Relaxed structures: Ta3W

In Ta3W, every Ta atom was replaced by Ti, Zr or Mo. Each began in the structure of Ta3W, and the atoms and the lattice relaxed within its symmetry.

Ta3W (Pm-3n), relaxed in r2SCAN (our DFT code):
{"group": "Pm-3n", "cell": {"a": 5.219}, "sites": [["Ta", "6c", 0, 0.5, 0.25], ["W", "2a", 0, 0, 0]]}

Ta3W (Pm-3n), relaxed in PBEsol (our DFT code):
{"group": "Pm-3n", "cell": {"a": 5.186}, "sites": [["Ta", "6c", 0, 0.5, 0.25], ["W", "2a", 0, 0, 0]]}

Ta3W (Pm-3n), relaxed in LDA (VASP):
{"group": "Pm-3n", "cell": {"a": 5.157}, "sites": [["Ta", "6c", 0, 0.5, 0.25], ["W", "2a", 0, 0, 0]]}

Ta3W (Pm-3n), relaxed in r2SCAN+SOC (our DFT code):
{"group": "Pm-3n", "cell": {"a": 5.217}, "sites": [["Ta", "6c", 0, 0.5, 0.25], ["W", "2a", 0, 0, 0]]}

Ta3W (Pm-3n), relaxed in TM (VASP):
{"group": "Pm-3n", "cell": {"a": 5.208}, "sites": [["Ta", "6c", 0, 0.5, 0.25], ["W", "2a", 0, 0, 0]]}

Ta3W (Pm-3n), relaxed in HSE06 (our DFT code):
{"group": "Pm-3n", "cell": {"a": 5.221}, "sites": [["Ta", "6c", 0, 0.5, 0.25], ["W", "2a", 0, 0, 0]]}

Ta3W (Pm-3n), relaxed in HSEsol+SOC (our DFT code):
{"group": "Pm-3n", "cell": {"a": 5.186}, "sites": [["Ta", "6c", 0, 0.5, 0.25], ["W", "2a", 0, 0, 0]]}

Ta3W (Pm-3n), relaxed in BLYP (SIESTA):
{"group": "Pm-3n", "cell": {"a": 5.289}, "sites": [["Ta", "6c", 0, 0.5, 0.25], ["W", "2a", 0, 0, 0]]}

Ti3W (Pm-3n), unstable to distortion according to a learned potential, relaxed in r2SCAN (our DFT code):
{"group": "Pm-3n", "cell": {"a": 5.099}, "sites": [["Ti", "6c", 0, 0.5, 0.25], ["W", "2a", 0, 0, 0]]}

Ti3W (Pm-3n), unstable to distortion according to a learned potential, relaxed in PBEsol (our DFT code):
{"group": "Pm-3n", "cell": {"a": 5.049}, "sites": [["Ti", "6c", 0, 0.5, 0.25], ["W", "2a", 0, 0, 0]]}

Ti3W (Pm-3n), unstable to distortion according to a learned potential, relaxed in LDA (VASP):
{"group": "Pm-3n", "cell": {"a": 4.996}, "sites": [["Ti", "6c", 0, 0.5, 0.25], ["W", "2a", 0, 0, 0]]}

Ti3W (Pm-3n), unstable to distortion according to a learned potential, relaxed in r2SCAN+SOC (our DFT code):
{"group": "Pm-3n", "cell": {"a": 5.099}, "sites": [["Ti", "6c", 0, 0.5, 0.25], ["W", "2a", 0, 0, 0]]}

Ti3W (Pm-3n), unstable to distortion according to a learned potential, relaxed in TM (VASP):
{"group": "Pm-3n", "cell": {"a": 5.089}, "sites": [["Ti", "6c", 0, 0.5, 0.25], ["W", "2a", 0, 0, 0]]}

Ti3W (Pm-3n), unstable to distortion according to a learned potential, relaxed in HSE06 (our DFT code):
{"group": "Pm-3n", "cell": {"a": 5.094}, "sites": [["Ti", "6c", 0, 0.5, 0.25], ["W", "2a", 0, 0, 0]]}

Ti3W (Pm-3n), unstable to distortion according to a learned potential, relaxed in HSEsol+SOC (our DFT code):
{"group": "Pm-3n", "cell": {"a": 5.049}, "sites": [["Ti", "6c", 0, 0.5, 0.25], ["W", "2a", 0, 0, 0]]}

Ti3W (Pm-3n), unstable to distortion according to a learned potential, relaxed in BLYP (SIESTA):
{"group": "Pm-3n", "cell": {"a": 5.161}, "sites": [["Ti", "6c", 0, 0.5, 0.25], ["W", "2a", 0, 0, 0]]}

Zr3W (Pm-3n), unstable to distortion according to a learned potential, relaxed in r2SCAN (our DFT code):
{"group": "Pm-3n", "cell": {"a": 5.488}, "sites": [["W", "2a", 0, 0, 0], ["Zr", "6c", 0, 0.5, 0.25]]}

Zr3W (Pm-3n), unstable to distortion according to a learned potential, relaxed in PBEsol (our DFT code):
{"group": "Pm-3n", "cell": {"a": 5.418}, "sites": [["W", "2a", 0, 0, 0], ["Zr", "6c", 0, 0.5, 0.25]]}

Zr3W (Pm-3n), unstable to distortion according to a learned potential, relaxed in LDA (VASP):
{"group": "Pm-3n", "cell": {"a": 5.375}, "sites": [["W", "2a", 0, 0, 0], ["Zr", "6c", 0, 0.5, 0.25]]}

Zr3W (Pm-3n), unstable to distortion according to a learned potential, relaxed in r2SCAN+SOC (our DFT code):
{"group": "Pm-3n", "cell": {"a": 5.49}, "sites": [["W", "2a", 0, 0, 0], ["Zr", "6c", 0, 0.5, 0.25]]}

Zr3W (Pm-3n), unstable to distortion according to a learned potential, relaxed in TM (VASP):
{"group": "Pm-3n", "cell": {"a": 5.464}, "sites": [["W", "2a", 0, 0, 0], ["Zr", "6c", 0, 0.5, 0.25]]}

Zr3W (Pm-3n), unstable to distortion according to a learned potential, relaxed in HSE06 (our DFT code):
{"group": "Pm-3n", "cell": {"a": 5.479}, "sites": [["W", "2a", 0, 0, 0], ["Zr", "6c", 0, 0.5, 0.25]]}

Zr3W (Pm-3n), unstable to distortion according to a learned potential, relaxed in HSEsol+SOC (our DFT code):
{"group": "Pm-3n", "cell": {"a": 5.432}, "sites": [["W", "2a", 0, 0, 0], ["Zr", "6c", 0, 0.5, 0.25]]}

Zr3W (Pm-3n), unstable to distortion according to a learned potential, relaxed in BLYP (SIESTA):
{"group": "Pm-3n", "cell": {"a": 5.564}, "sites": [["W", "2a", 0, 0, 0], ["Zr", "6c", 0, 0.5, 0.25]]}

Mo3W (Pm-3n), relaxed in LDA (VASP):
{"group": "Pm-3n", "cell": {"a": 4.985}, "sites": [["Mo", "6c", 0, 0.5, 0.25], ["W", "2a", 0, 0, 0]]}

Mo3W (Pm-3n), relaxed in r2SCAN+SOC (our DFT code):
{"group": "Pm-3n", "cell": {"a": 5.035}, "sites": [["Mo", "6c", 0, 0.5, 0.25], ["W", "2a", 0, 0, 0]]}

Mo3W (Pm-3n), relaxed in TM (VASP):
{"group": "Pm-3n", "cell": {"a": 5.031}, "sites": [["Mo", "6c", 0, 0.5, 0.25], ["W", "2a", 0, 0, 0]]}

Mo3W (Pm-3n), relaxed in HSE06 (our DFT code):
{"group": "Pm-3n", "cell": {"a": 5.014}, "sites": [["Mo", "6c", 0, 0.5, 0.25], ["W", "2a", 0, 0, 0]]}

Mo3W (Pm-3n), relaxed in HSEsol+SOC (our DFT code):
{"group": "Pm-3n", "cell": {"a": 4.987}, "sites": [["Mo", "6c", 0, 0.5, 0.25], ["W", "2a", 0, 0, 0]]}

Mo3W (Pm-3n), relaxed in BLYP (SIESTA):
{"group": "Pm-3n", "cell": {"a": 5.122}, "sites": [["Mo", "6c", 0, 0.5, 0.25], ["W", "2a", 0, 0, 0]]}

Mo3W (Pm-3n), held on the lattice of Ta3W, relaxed in r2SCAN (our DFT code):
{"group": "Pm-3n", "cell": {"a": 5.219}, "sites": [["Mo", "6c", 0, 0.5, 0.25], ["W", "2a", 0, 0, 0]]}

Mo3W (Pm-3n), held on the lattice of Ta3W, relaxed in PBEsol (our DFT code):
{"group": "Pm-3n", "cell": {"a": 5.186}, "sites": [["Mo", "6c", 0, 0.5, 0.25], ["W", "2a", 0, 0, 0]]}

Mo3W (Pm-3n), held on the lattice of Ta3W, relaxed in LDA (VASP):
{"group": "Pm-3n", "cell": {"a": 5.157}, "sites": [["Mo", "6c", 0, 0.5, 0.25], ["W", "2a", 0, 0, 0]]}

Mo3W (Pm-3n), held on the lattice of Ta3W, relaxed in r2SCAN+SOC (our DFT code):
{"group": "Pm-3n", "cell": {"a": 5.217}, "sites": [["Mo", "6c", 0, 0.5, 0.25], ["W", "2a", 0, 0, 0]]}

Mo3W (Pm-3n), held on the lattice of Ta3W, relaxed in TM (VASP):
{"group": "Pm-3n", "cell": {"a": 5.208}, "sites": [["Mo", "6c", 0, 0.5, 0.25], ["W", "2a", 0, 0, 0]]}

Mo3W (Pm-3n), held on the lattice of Ta3W, relaxed in HSE06 (our DFT code):
{"group": "Pm-3n", "cell": {"a": 5.221}, "sites": [["Mo", "6c", 0, 0.5, 0.25], ["W", "2a", 0, 0, 0]]}

Mo3W (Pm-3n), held on the lattice of Ta3W, relaxed in HSEsol+SOC (our DFT code):
{"group": "Pm-3n", "cell": {"a": 5.186}, "sites": [["Mo", "6c", 0, 0.5, 0.25], ["W", "2a", 0, 0, 0]]}

Mo3W (Pm-3n), held on the lattice of Ta3W, relaxed in BLYP (SIESTA):
{"group": "Pm-3n", "cell": {"a": 5.289}, "sites": [["Mo", "6c", 0, 0.5, 0.25], ["W", "2a", 0, 0, 0]]}
